Relaxed structures: BaSrZrTiO6

One point defect at a time was put into BaSrZrTiO6: O vacancy; O interstitial. The perfect cell has 30 atoms. Its lattice was held, and the atoms relaxed.

A neutral O vacancy in BaSrZrTiO6 (F-43m), 30-atom cell, spin-polarized, relaxed in PBEsol (VASP):
29
Lattice="-4.0436 -2.8592 2.8592 -4.0436 2.8592 -2.8592 0 -11.437 -5.7185" pbc="T T T"
O -2.038 -9.957 -7.098
Zr -6.082 -8.652 -5.792
O -4.023 -8.552 -5.684
Ti -2.038 -8.561 -5.701
Ba -4.06 -5.734 -5.734
O -2.045 -9.951 -4.285
O -2.038 -7.199 -4.34
O -6.089 -4.406 -4.297
O -6.075 -10.003 -4.233
Sr -4.06 -8.595 -2.876
O -8.026 -5.776 -2.927
O -4.137 -5.787 -2.916
Zr -2.038 -5.753 -2.894
O -4.114 -0.017 -2.874
O -4.097 -11.402 -2.834
Ti -6.082 -5.651 -2.791
Sr -4.06 -2.825 -2.825
O -6.074 -7.156 -1.547
O -6.082 -4.332 -1.473
O -6.08 -1.407 -1.484
O -2.038 -4.283 -1.424
O -2.039 -1.484 -1.407
Ba -4.06 -5.729 -0.01
O -4.006 -2.874 -0.017
Ti -2.038 -2.903 -0.043
Zr -6.082 -2.835 0.024
Ba -4.06 -0.007 -0.007
Sr -0.016 -0.035 -0.035
O -2.038 -1.48 1.379

A neutral O interstitial in BaSrZrTiO6 (F-43m), 30-atom cell, spin-polarized, relaxed in PBEsol (VASP):
31
Lattice="-4.0436 -2.8592 2.8592 -4.0436 2.8592 -2.8592 0 -11.437 -5.7185" pbc="T T T"
O -3.998 -8.563 -5.937
Sr -0.016 -11.417 -5.698
Zr -6.082 -8.576 -5.717
Ti -2.038 -8.586 -5.727
Ba -4.06 -5.737 -5.737
O -1.873 -10.065 -4.434
O -2.038 -7.217 -4.358
O -6.247 -10.153 -4.347
O -6.082 -7.126 -4.267
O -6.078 -4.331 -4.248
O -4.06 -9.839 -4.121
O -8.045 -5.722 -2.857
O -4.118 -5.717 -2.863
O -4.118 -0.067 -2.919
O -4.121 -11.656 -2.844
Ti -6.082 -5.689 -2.829
Zr -2.038 -5.695 -2.836
Sr -4.06 -2.842 -2.842
Sr -4.06 -8.237 -2.518
O -6.086 -7.108 -1.472
O -6.082 -4.357 -1.498
O -6.076 -1.452 -1.534
O -2.044 -1.534 -1.452
O -2.038 -4.275 -1.416
O -2.038 1.422 -1.437
O -4.002 -2.919 -0.067
Ba -4.06 -0.117 -0.117
Ba -4.06 -5.673 0.046
Zr -6.082 -2.859 0
Ti -2.038 -2.857 0.003
O -2.038 -1.519 1.34
